Cubic Na7LiO4 from first principles

Na7LiO4 was modelled from Li2O (Fm-3m) by replacing 87.5% of the Li by Na in an ordered pattern.

Quantum ESPRESSO relaxed the cell in PBEsol, with GBRV 1.5 ultrasoft PBEsol pseudopotentials, cutoffs of 40 Ry for the orbitals and 320 Ry for the density, and Gaussian smearing of 0.02 eV. That geometry also served for the hybrid HSE06@PBE (GPAW). A copy was also relaxed with the machine-learned potential PET-OMAD-S and PBE (VASP).

Computing times, on virtual CPUs of a shared server
Method | k-points | One run
PBEsol (Quantum ESPRESSO) | 6×6×6 | 2.6 min on 1 CPU
PBE (VASP) | 6×6×6 | not given
HSE06@PBE (GPAW) | 3×3×3 | not given
PET-OMAD-S | n/a | under 1 s on 1 CPU
One run is the wall time to compute the 12-atom cell from scratch, at fixed geometry with those k-points, plus any analysis of its bands, orbitals and charges, which differs between methods.

A machine-learned potential finds that this structure, once disturbed, distorts and gains at least 11 meV per atom.

Property | Method and value
Band gap (eV) | PBEsol gives 2.15, HSE06@PBE gives 3.70, PBE gives 2.08
Formation energy (eV/atom) | PBEsol gives −1.258, PBE gives −1.256
Volume per atom (Å³) | PBEsol gives 13.48, PET-OMAD-S gives 13.47, PBE gives 13.86
Harmonic-mean electron mass (m_e) | PBEsol gives 0.342, PBE gives 0.343
Long-wavelength refractive index | PBE gives 1.79

In PBEsol the valence edge is mainly O p; the conduction edge is mainly Na s and O s.

At 0 K, PBEsol finds it unstable, with imaginary vibration at the zone centre (down to 73i cm⁻¹).

{"space_group": "P-43m (No. 215)", "abc_angstrom": [5.448, 5.448, 5.448], "angles": [90, 90, 90], "sites": [["Na", "3c", 0, 0.5, 0.5], ["Na", "1a", 0, 0, 0], ["Na", "3d", 0, 0, 0.5], ["Li", "1b", 0.5, 0.5, 0.5], ["O", "4e", 0.2583, 0.2583, 0.2583]]}